Computed properties of CrNiP2 (P-3m1)

The starting structure is that of CrAs (P6_3/mmc), with half of the Cr replaced by Ni and As replaced by P in one ordered arrangement.

Structure relaxed by PBEsol in the program VASP. Relaxed separately: the machine-learned potential PET-OMat-S.

Computing times, on virtual CPUs of a shared server
Method | k-points | One run
PBEsol (VASP) | 13×13×7 | 62 s on 1 CPU
TPSS (VASP) | 13×13×7 | 4.6 min on 1 CPU
PET-OMat-S | n/a | under 1 s on 1 CPU
One run is the wall time to compute the 4-atom cell from scratch, at fixed geometry with those k-points, plus any analysis of its bands, orbitals and charges, which differs between methods.

A machine-learned potential finds that this structure, once disturbed, distorts and gains at least 55 meV per atom. The density of states is a broadened average over interpolated bands, and can be 20% or more from the value at the Fermi level itself. The properties listed below are for a state with no moment on Cr or Ni. The formation energy's elemental references include orthorhombic P. The Fermi velocity is from interpolated bands, which at times puts it 10 to 20% too low.

The crystal is trigonal (P-3m1). Its primitive cell in extended XYZ format, in Å:
4
Lattice="3.2459 0 0 -1.6229 2.811 0 0 0 5.3143" pbc="T T T"
P 0 1.874 1.397
P 1.623 0.937 3.917
Cr 0 0 0
Ni 0 0 2.657

At 0 K, PET-OMat-S finds it unstable, with imaginary vibration in a supercell of 32 atoms (down to 123i cm⁻¹).

Formation energy (eV/atom): PBEsol gives −0.524, PET-OMat-S gives −0.456
Volume per atom (Å³): PBEsol gives 12.12, PET-OMat-S gives 12.55
Bulk modulus (GPa): PET-OMat-S gives 160
Density of states at E_F (states/eV per atom): PBEsol gives 0.53
Mean Fermi velocity (10⁵ m/s): PBEsol gives 2.8

It has no band gap in PBEsol, and the states at the Fermi level are mainly Cr d.